Relaxed structures: NiAgCu4Al2

A uniaxial stress strained NiAgCu4Al2 along [11-20]. Positive strain is tensile. The atoms and the rest of the lattice relaxed, so that the only stress is the imposed one.

NiAgCu4Al2 (R3m), relaxed in PBE (SIESTA):
{"group": "R3m", "cell": {"a": 4.197, "c": 20.66}, "sites": [["Ag", "3a", 0, 0, 0.6252], ["Al", "3a", 0, 0, 0.0024], ["Al", "3a", 0, 0, 0.4989], ["Cu", "3a", 0, 0, 0.1247], ["Cu", "3a", 0, 0, 0.2442], ["Cu", "3a", 0, 0, 0.3758], ["Cu", "3a", 0, 0, 0.7542], ["Ni", "3a", 0, 0, 0.8746]]}

NiAgCu4Al2 (R3m), -1.6% uniaxial strain along [11-20], relaxed in PBEsol (VASP):
{"group": "Cm", "cell": {"a": 7.28, "b": 4.066, "c": 7.315, "beta": 112.09}, "sites": [["Ag", "2a", 0.1253, 0.5, 0.8754], ["Al", "2a", 0.0036, 0, 0.0073], ["Al", "2a", 0.4978, 0, 0.4963], ["Cu", "2a", 0.1251, 0, 0.3744], ["Cu", "2a", 0.2434, 0, 0.7329], ["Cu", "2a", 0.2544, 0.5, 0.2622], ["Cu", "2a", 0.3771, 0, 0.1266], ["Ni", "2a", 0.3732, 0.5, 0.6249]]}

NiAgCu4Al2 (R3m), -1.6% uniaxial strain along [11-20], relaxed in PBE (SIESTA):
{"group": "Cm", "cell": {"a": 7.382, "b": 4.131, "c": 7.418, "beta": 111.79}, "sites": [["Ag", "2a", 0.1251, 0.5, 0.8758], ["Al", "2a", 0.0032, 0, 0.007], ["Al", "2a", 0.4981, 0, 0.4969], ["Cu", "2a", 0.125, 0, 0.3739], ["Cu", "2a", 0.2432, 0, 0.7327], ["Cu", "2a", 0.2547, 0.5, 0.2624], ["Cu", "2a", 0.3777, 0, 0.1278], ["Ni", "2a", 0.3729, 0.5, 0.6236]]}

NiAgCu4Al2 (R3m), -0.8% uniaxial strain along [11-20], relaxed in PBEsol (VASP):
{"group": "Cm", "cell": {"a": 7.215, "b": 4.099, "c": 7.246, "beta": 110.65}, "sites": [["Ag", "2a", 0.1251, 0.5, 0.8753], ["Al", "2a", 0.0029, 0, 0.0076], ["Al", "2a", 0.4983, 0, 0.4961], ["Cu", "2a", 0.1251, 0, 0.3745], ["Cu", "2a", 0.2439, 0, 0.7328], ["Cu", "2a", 0.2542, 0.5, 0.2622], ["Cu", "2a", 0.3761, 0, 0.1263], ["Ni", "2a", 0.3744, 0.5, 0.6251]]}

NiAgCu4Al2 (R3m), -0.8% uniaxial strain along [11-20], relaxed in PBE (SIESTA):
{"group": "Cm", "cell": {"a": 7.32, "b": 4.164, "c": 7.353, "beta": 110.51}, "sites": [["Ag", "2a", 0.125, 0.5, 0.8756], ["Al", "2a", 0.0028, 0, 0.0073], ["Al", "2a", 0.4985, 0, 0.4967], ["Cu", "2a", 0.125, 0, 0.3741], ["Cu", "2a", 0.2437, 0, 0.7327], ["Cu", "2a", 0.2545, 0.5, 0.2623], ["Cu", "2a", 0.3767, 0, 0.1275], ["Ni", "2a", 0.3738, 0.5, 0.6237]]}

NiAgCu4Al2 (R3m), +0.8% uniaxial strain along [11-20], relaxed in PBEsol (VASP):
{"group": "Cm", "cell": {"a": 7.111, "b": 4.165, "c": 7.142, "beta": 108.37}, "sites": [["Ag", "2a", 0.125, 0.5, 0.8753], ["Al", "2a", 0.0022, 0, 0.0075], ["Al", "2a", 0.4991, 0, 0.4961], ["Cu", "2a", 0.1248, 0, 0.3744], ["Cu", "2a", 0.2445, 0, 0.7329], ["Cu", "2a", 0.254, 0.5, 0.2622], ["Cu", "2a", 0.3749, 0, 0.1262], ["Ni", "2a", 0.3756, 0.5, 0.6252]]}

NiAgCu4Al2 (R3m), +0.8% uniaxial strain along [11-20], relaxed in PBE (SIESTA):
{"group": "Cm", "cell": {"a": 7.226, "b": 4.231, "c": 7.255, "beta": 108.44}, "sites": [["Ag", "2a", 0.1254, 0.5, 0.8758], ["Al", "2a", 0.0021, 0, 0.007], ["Al", "2a", 0.4992, 0, 0.4967], ["Cu", "2a", 0.1245, 0, 0.3739], ["Cu", "2a", 0.2445, 0, 0.7328], ["Cu", "2a", 0.254, 0.5, 0.2626], ["Cu", "2a", 0.3752, 0, 0.1273], ["Ni", "2a", 0.3751, 0.5, 0.6241]]}

NiAgCu4Al2 (R3m), +1.6% uniaxial strain along [11-20], relaxed in PBEsol (VASP):
{"group": "Cm", "cell": {"a": 7.074, "b": 4.199, "c": 7.106, "beta": 107.6}, "sites": [["Ag", "2a", 0.1248, 0.5, 0.8754], ["Al", "2a", 0.0019, 0, 0.0071], ["Al", "2a", 0.4996, 0, 0.4962], ["Cu", "2a", 0.1249, 0, 0.3743], ["Cu", "2a", 0.2444, 0, 0.7332], ["Cu", "2a", 0.2541, 0.5, 0.2623], ["Cu", "2a", 0.3745, 0, 0.1263], ["Ni", "2a", 0.3759, 0.5, 0.6252]]}

NiAgCu4Al2 (R3m), +1.6% uniaxial strain along [11-20], relaxed in r2SCAN (VASP):
{"group": "Cm", "cell": {"a": 7.099, "b": 4.21, "c": 7.135, "beta": 107.77}, "sites": [["Ag", "2a", 0.1245, 0.5, 0.8753], ["Al", "2a", 0.0021, 0, 0.0079], ["Al", "2a", 0.4995, 0, 0.4958], ["Cu", "2a", 0.1253, 0, 0.3744], ["Cu", "2a", 0.2436, 0, 0.7325], ["Cu", "2a", 0.2546, 0.5, 0.2626], ["Cu", "2a", 0.3748, 0, 0.1267], ["Ni", "2a", 0.3755, 0.5, 0.6248]]}

NiAgCu4Al2 (R3m), +1.6% uniaxial strain along [11-20], relaxed in PBE (SIESTA):
{"group": "Cm", "cell": {"a": 7.189, "b": 4.265, "c": 7.219, "beta": 107.67}, "sites": [["Ag", "2a", 0.1252, 0.5, 0.8759], ["Al", "2a", 0.0017, 0, 0.0066], ["Al", "2a", 0.4999, 0, 0.4967], ["Cu", "2a", 0.1247, 0, 0.3738], ["Cu", "2a", 0.2446, 0, 0.7329], ["Cu", "2a", 0.2539, 0.5, 0.2627], ["Cu", "2a", 0.3744, 0, 0.1273], ["Ni", "2a", 0.3757, 0.5, 0.6241]]}

NiAgCu4Al2 (R3m), +1.6% uniaxial strain along [11-20], other dimensions held, relaxed in PBEsol (VASP):
{"group": "Cm", "cell": {"a": 7.158, "b": 4.199, "c": 7.188, "beta": 109.39}, "sites": [["Ag", "2a", 0.3749, 0, 0.1246], ["Al", "2a", 0.0011, 0.5, 0.504], ["Al", "2a", 0.4969, 0.5, 0.9933], ["Cu", "2a", 0.124, 0.5, 0.8743], ["Cu", "2a", 0.2457, 0, 0.7372], ["Cu", "2a", 0.2566, 0.5, 0.2667], ["Cu", "2a", 0.3751, 0.5, 0.6258], ["Ni", "2a", 0.1257, 0, 0.374]]}

NiAgCu4Al2 (R3m), +1.6% uniaxial strain along [11-20], other dimensions held, relaxed in PBE (SIESTA):
{"group": "Cm", "cell": {"a": 7.271, "b": 4.265, "c": 7.301, "beta": 109.39}, "sites": [["Ag", "2a", 0.3748, 0, 0.124], ["Al", "2a", 0.0007, 0.5, 0.5033], ["Al", "2a", 0.4972, 0.5, 0.994], ["Cu", "2a", 0.1239, 0.5, 0.8729], ["Cu", "2a", 0.2455, 0, 0.7368], ["Cu", "2a", 0.2567, 0.5, 0.2673], ["Cu", "2a", 0.375, 0.5, 0.6267], ["Ni", "2a", 0.1262, 0, 0.3751]]}
